Relaxed structures: SnPb2Si3Ge6

In SnPb2Si3Ge6, one Pb atom in 6 was replaced by Ga, In or Sb. All runs used one cell of 36 atoms, in which the atoms and the lattice relaxed.

SnPb2Si3Ge6 (P31m), relaxed in optB88-vdW (VASP):
{"group": "P31m", "cell": {"a": 7.309, "c": 7.033}, "sites": [["Ge", "3c", 0, 0.6689, 0.9431], ["Ge", "3c", 0, 0.674, 0.5842], ["Pb", "2b", "1/3", "2/3", 0.4283], ["Si", "1a", 0, 0, 0.0519], ["Si", "2b", "1/3", "2/3", 0.0399], ["Sn", "1a", 0, 0, 0.4297]]}

SnPb2Si3Ge6 (P31m), relaxed in r2SCAN+rVV10 (our DFT code):
{"group": "P31m", "cell": {"a": 7.169, "c": 6.861}, "sites": [["Ge", "3c", 0, 0.6685, 0.0577], ["Ge", "3c", 0, 0.6729, 0.4159], ["Pb", "2b", "1/3", "2/3", 0.5713], ["Si", "1a", 0, 0, 0.9492], ["Si", "2b", "1/3", "2/3", 0.9593], ["Sn", "1a", 0, 0, 0.5689]]}

SnPb2Si3Ge6 (P31m), relaxed in LDA (CP2K):
{"group": "P31m", "cell": {"a": 7.077, "c": 6.734}, "sites": [["Ge", "3c", 0, 0.668, 0.942], ["Ge", "3c", 0, 0.6714, 0.5813], ["Pb", "2b", "1/3", "2/3", 0.431], ["Si", "1a", 0, 0, 0.0502], ["Si", "2b", "1/3", "2/3", 0.043], ["Sn", "1a", 0, 0, 0.4318]]}

Ga substituting for Pb in SnPb2Si3Ge6 (P31m), 1 in 6, relaxed in r2SCAN (our DFT code):
{"group": "R3", "cell": {"a": 12.313, "c": 20.654}, "sites": [["Ga", "3a", 0, 0, 0.1418], ["Ge", "9b", 0.0981, 0.2056, 0.1915], ["Ge", "9b", 0.1085, 0.5511, 0.1952], ["Ge", "9b", 0.1091, 0.5523, 0.529], ["Ge", "9b", 0.1092, 0.2199, 0.9816], ["Ge", "9b", 0.1099, 0.2218, 0.311], ["Ge", "9b", 0.11, 0.5541, 0.3139], ["Pb", "3a", 0, 0, 0.4758], ["Pb", "3a", 0, 0, 0.8092], ["Pb", "9b", 0.0022, 0.6634, 0.81], ["Si", "3a", 0, 0, 0.0231], ["Si", "3a", 0, 0, 0.3472], ["Si", "3a", 0, 0, 0.6806], ["Si", "9b", 0.0001, 0.6678, 0.3474], ["Si", "9b", 0.001, 0.3343, 0.0172], ["Sn", "9b", 0.0009, 0.3316, 0.1439]]}

Ga substituting for Pb in SnPb2Si3Ge6 (P31m), 1 in 6, relaxed in PBEsol (our DFT code):
{"group": "R3", "cell": {"a": 12.31, "c": 20.595}, "sites": [["Ga", "3a", 0, 0, 0.1406], ["Ge", "9b", 0.0967, 0.2043, 0.1916], ["Ge", "9b", 0.1082, 0.5511, 0.1957], ["Ge", "9b", 0.1085, 0.5526, 0.5289], ["Ge", "9b", 0.1092, 0.22, 0.9819], ["Ge", "9b", 0.1097, 0.554, 0.3148], ["Ge", "9b", 0.1097, 0.2216, 0.3114], ["Pb", "3a", 0, 0, 0.476], ["Pb", "3a", 0, 0, 0.8088], ["Pb", "9b", 0.0019, 0.6621, 0.8098], ["Si", "3a", 0, 0, 0.0223], ["Si", "3a", 0, 0, 0.3472], ["Si", "3a", 0, 0, 0.6803], ["Si", "9b", 0.0012, 0.3345, 0.0169], ["Si", "9b", 0.0013, 0.6667, 0.0138], ["Sn", "9b", 0.0011, 0.3321, 0.1436]]}

Ga substituting for Pb in SnPb2Si3Ge6 (P31m), 1 in 6, relaxed in r2SCAN+rVV10 (our DFT code):
{"group": "R3", "cell": {"a": 12.266, "c": 20.59}, "sites": [["Ga", "3a", 0, 0, 0.1417], ["Ge", "9b", 0.098, 0.2055, 0.1916], ["Ge", "9b", 0.1085, 0.5512, 0.1954], ["Ge", "9b", 0.1091, 0.5525, 0.5291], ["Ge", "9b", 0.1092, 0.2198, 0.9817], ["Ge", "9b", 0.1098, 0.2218, 0.311], ["Ge", "9b", 0.11, 0.5542, 0.3141], ["Pb", "3a", 0, 0, 0.4758], ["Pb", "3a", 0, 0, 0.809], ["Pb", "9b", 0.0021, 0.6633, 0.8099], ["Si", "3a", 0, 0, 0.0231], ["Si", "3a", 0, 0, 0.3472], ["Si", "3a", 0, 0, 0.6806], ["Si", "9b", 0, 0.3324, 0.3505], ["Si", "9b", 0.0002, 0.6679, 0.3473], ["Sn", "9b", 0.0009, 0.3316, 0.1438]]}

Ga substituting for Pb in SnPb2Si3Ge6 (P31m), 1 in 6, relaxed in LDA (CP2K):
{"group": "R3", "cell": {"a": 12.113, "c": 20.254}, "sites": [["Ga", "3a", 0, 0, 0.1415], ["Ge", "9b", 0.0999, 0.2064, 0.1914], ["Ge", "9b", 0.1089, 0.552, 0.1946], ["Ge", "9b", 0.1093, 0.553, 0.5277], ["Ge", "9b", 0.1095, 0.2199, 0.981], ["Ge", "9b", 0.1101, 0.5544, 0.3139], ["Ge", "9b", 0.1101, 0.2217, 0.3114], ["Pb", "3a", 0, 0, 0.477], ["Pb", "3a", 0, 0, 0.8098], ["Pb", "9b", 0.0018, 0.6636, 0.8106], ["Si", "3a", 0, 0, 0.0224], ["Si", "3a", 0, 0, 0.3484], ["Si", "3a", 0, 0, 0.6814], ["Si", "9b", 0.001, 0.6668, 0.0148], ["Si", "9b", 0.0011, 0.3341, 0.0171], ["Sn", "9b", 0.0014, 0.3315, 0.144]]}

In substituting for Pb in SnPb2Si3Ge6 (P31m), 1 in 6, relaxed in r2SCAN (our DFT code):
{"group": "R3", "cell": {"a": 12.383, "c": 20.79}, "sites": [["Ge", "9b", 0.1035, 0.2156, 0.1953], ["Ge", "9b", 0.1077, 0.5514, 0.5275], ["Ge", "9b", 0.1084, 0.551, 0.1954], ["Ge", "9b", 0.1099, 0.2215, 0.9794], ["Ge", "9b", 0.11, 0.554, 0.9802], ["Ge", "9b", 0.1102, 0.5542, 0.3141], ["In", "3a", 0, 0, 0.1396], ["Pb", "3a", 0, 0, 0.4766], ["Pb", "3a", 0, 0, 0.8093], ["Pb", "9b", 0.0014, 0.6636, 0.8096], ["Si", "3a", 0, 0, 0.0154], ["Si", "3a", 0, 0, 0.3478], ["Si", "3a", 0, 0, 0.6807], ["Si", "9b", 0.0002, 0.6661, 0.6808], ["Si", "9b", 0.0003, 0.3343, 0.6841], ["Sn", "9b", 0.0012, 0.3358, 0.8103]]}

In substituting for Pb in SnPb2Si3Ge6 (P31m), 1 in 6, relaxed in PBEsol (our DFT code):
{"group": "R3", "cell": {"a": 12.367, "c": 20.701}, "sites": [["Ge", "9b", 0.1027, 0.2145, 0.1958], ["Ge", "9b", 0.1075, 0.5517, 0.5274], ["Ge", "9b", 0.1084, 0.5508, 0.1958], ["Ge", "9b", 0.11, 0.2216, 0.9798], ["Ge", "9b", 0.11, 0.554, 0.9812], ["Ge", "9b", 0.1102, 0.5541, 0.3149], ["In", "3a", 0, 0, 0.1384], ["Pb", "3a", 0, 0, 0.4765], ["Pb", "3a", 0, 0, 0.809], ["Pb", "9b", 0.0014, 0.6628, 0.8093], ["Si", "3a", 0, 0, 0.0144], ["Si", "3a", 0, 0, 0.3476], ["Si", "3a", 0, 0, 0.6802], ["Si", "9b", 0.0003, 0.666, 0.6803], ["Si", "9b", 0.0004, 0.3345, 0.6836], ["Sn", "9b", 0.0012, 0.3318, 0.1433]]}

In substituting for Pb in SnPb2Si3Ge6 (P31m), 1 in 6, relaxed in r2SCAN+rVV10 (our DFT code):
{"group": "R3", "cell": {"a": 12.331, "c": 20.703}, "sites": [["Ge", "9b", 0.1031, 0.2151, 0.1954], ["Ge", "9b", 0.1077, 0.5516, 0.5274], ["Ge", "9b", 0.1082, 0.5511, 0.1955], ["Ge", "9b", 0.1099, 0.2215, 0.9794], ["Ge", "9b", 0.1101, 0.554, 0.9804], ["Ge", "9b", 0.1102, 0.5542, 0.3142], ["In", "3a", 0, 0, 0.1393], ["Pb", "3a", 0, 0, 0.4767], ["Pb", "3a", 0, 0, 0.8092], ["Pb", "9b", 0.0015, 0.6632, 0.8096], ["Si", "3a", 0, 0, 0.0151], ["Si", "3a", 0, 0, 0.348], ["Si", "3a", 0, 0, 0.6806], ["Si", "9b", 0.0001, 0.666, 0.6808], ["Si", "9b", 0.0003, 0.3344, 0.6841], ["Sn", "9b", 0.001, 0.3359, 0.8103]]}

In substituting for Pb in SnPb2Si3Ge6 (P31m), 1 in 6, relaxed in LDA (CP2K):
{"group": "R3", "cell": {"a": 12.183, "c": 20.344}, "sites": [["Ge", "9b", 0.105, 0.2162, 0.1952], ["Ge", "9b", 0.1082, 0.5522, 0.5262], ["Ge", "9b", 0.1086, 0.5519, 0.1946], ["Ge", "9b", 0.1101, 0.5543, 0.9808], ["Ge", "9b", 0.1102, 0.2215, 0.9789], ["Ge", "9b", 0.1103, 0.5545, 0.3141], ["In", "3a", 0, 0, 0.1393], ["Pb", "3a", 0, 0, 0.4777], ["Pb", "3a", 0, 0, 0.8099], ["Pb", "9b", 0.0014, 0.6638, 0.8103], ["Si", "3a", 0, 0, 0.0145], ["Si", "3a", 0, 0, 0.349], ["Si", "3a", 0, 0, 0.6813], ["Si", "9b", 0.0003, 0.666, 0.6816], ["Si", "9b", 0.0005, 0.3346, 0.684], ["Sn", "9b", 0.0013, 0.3364, 0.8105]]}

Sb substituting for Pb in SnPb2Si3Ge6 (P31m), 1 in 6, relaxed in r2SCAN (our DFT code):
{"group": "R3", "cell": {"a": 12.471, "c": 20.671}, "sites": [["Ge", "9b", 0.107, 0.2221, 0.8633], ["Ge", "9b", 0.108, 0.2239, 0.5277], ["Ge", "9b", 0.1088, 0.5526, 0.8603], ["Ge", "9b", 0.1092, 0.2213, 0.3137], ["Ge", "9b", 0.1097, 0.2225, 0.9827], ["Ge", "9b", 0.11, 0.5539, 0.3138], ["Pb", "3a", 0, 0, 0.4754], ["Pb", "3a", 0, 0, 0.8089], ["Pb", "9b", 0.0001, 0.6706, 0.8089], ["Sb", "3a", 0, 0, 0.1449], ["Si", "3a", 0, 0, 0.0165], ["Si", "3a", 0, 0, 0.3462], ["Si", "3a", 0, 0, 0.6794], ["Si", "9b", 0, 0.3339, 0.3499], ["Si", "9b", 0.0001, 0.6669, 0.0127], ["Sn", "9b", 0.0008, 0.3356, 0.4764]]}

Sb substituting for Pb in SnPb2Si3Ge6 (P31m), 1 in 6, relaxed in PBEsol (our DFT code):
{"group": "R3", "cell": {"a": 12.442, "c": 20.598}, "sites": [["Ge", "9b", 0.1066, 0.2215, 0.8638], ["Ge", "9b", 0.1079, 0.2237, 0.5275], ["Ge", "9b", 0.108, 0.5523, 0.8601], ["Ge", "9b", 0.1094, 0.2215, 0.3138], ["Ge", "9b", 0.1096, 0.2223, 0.9835], ["Ge", "9b", 0.11, 0.5537, 0.3139], ["Pb", "3a", 0, 0, 0.4748], ["Pb", "3a", 0, 0, 0.8085], ["Pb", "9b", 0.0002, 0.6714, 0.8088], ["Sb", "3a", 0, 0, 0.1454], ["Si", "3a", 0, 0, 0.0171], ["Si", "3a", 0, 0, 0.3457], ["Si", "3a", 0, 0, 0.679], ["Si", "9b", 0.0002, 0.6668, 0.6792], ["Si", "9b", 0.0002, 0.3339, 0.3498], ["Sn", "9b", 0.0012, 0.3361, 0.4762]]}

Sb substituting for Pb in SnPb2Si3Ge6 (P31m), 1 in 6, relaxed in optB88-vdW (VASP):
{"group": "R3", "cell": {"a": 12.657, "c": 21.038}, "sites": [["Ge", "9b", 0.1061, 0.2219, 0.8638], ["Ge", "9b", 0.1069, 0.2236, 0.5276], ["Ge", "9b", 0.1076, 0.5523, 0.8597], ["Ge", "9b", 0.109, 0.2213, 0.3135], ["Ge", "9b", 0.1094, 0.2226, 0.9836], ["Ge", "9b", 0.1099, 0.5534, 0.314], ["Pb", "3a", 0, 0, 0.4747], ["Pb", "3a", 0, 0, 0.8087], ["Pb", "9b", 0.0056, 0.6672, 0.4754], ["Sb", "3a", 0, 0, 0.1451], ["Si", "3a", 0, 0, 0.0174], ["Si", "3a", 0, 0, 0.3456], ["Si", "3a", 0, 0, 0.6791], ["Si", "9b", 0, 0.3329, 0.6837], ["Si", "9b", 0.0001, 0.6667, 0.0124], ["Sn", "9b", 0.0009, 0.336, 0.476]]}

Sb substituting for Pb in SnPb2Si3Ge6 (P31m), 1 in 6, relaxed in r2SCAN+rVV10 (our DFT code):
{"group": "R3", "cell": {"a": 12.419, "c": 20.597}, "sites": [["Ge", "9b", 0.1069, 0.2219, 0.8636], ["Ge", "9b", 0.108, 0.2237, 0.5278], ["Ge", "9b", 0.1084, 0.5524, 0.8602], ["Ge", "9b", 0.1094, 0.2216, 0.3137], ["Ge", "9b", 0.1098, 0.2226, 0.983], ["Ge", "9b", 0.1101, 0.5539, 0.3138], ["Pb", "3a", 0, 0, 0.475], ["Pb", "3a", 0, 0, 0.8087], ["Pb", "9b", 0, 0.6708, 0.8088], ["Sb", "3a", 0, 0, 0.1451], ["Si", "3a", 0, 0, 0.0167], ["Si", "3a", 0, 0, 0.346], ["Si", "3a", 0, 0, 0.6793], ["Si", "9b", 0, 0.6667, 0.6793], ["Si", "9b", 0.0003, 0.333, 0.6832], ["Sn", "9b", 0.0012, 0.3358, 0.4764]]}

Sb substituting for Pb in SnPb2Si3Ge6 (P31m), 1 in 6, relaxed in LDA (CP2K):
{"group": "R3", "cell": {"a": 12.267, "c": 20.249}, "sites": [["Ge", "9b", 0.1073, 0.552, 0.8602], ["Ge", "9b", 0.1079, 0.2215, 0.8623], ["Ge", "9b", 0.109, 0.2236, 0.5268], ["Ge", "9b", 0.1099, 0.2221, 0.3142], ["Ge", "9b", 0.11, 0.2223, 0.9824], ["Ge", "9b", 0.1103, 0.5543, 0.3136], ["Pb", "3a", 0, 0, 0.4762], ["Pb", "3a", 0, 0, 0.8094], ["Pb", "9b", 0.0005, 0.6702, 0.8096], ["Sb", "3a", 0, 0, 0.1449], ["Si", "3a", 0, 0, 0.0158], ["Si", "3a", 0, 0, 0.347], ["Si", "3a", 0, 0, 0.6801], ["Si", "9b", 0, 0.3343, 0.3498], ["Si", "9b", 0.0007, 0.6671, 0.6802], ["Sn", "9b", 0.0012, 0.3318, 0.8098]]}
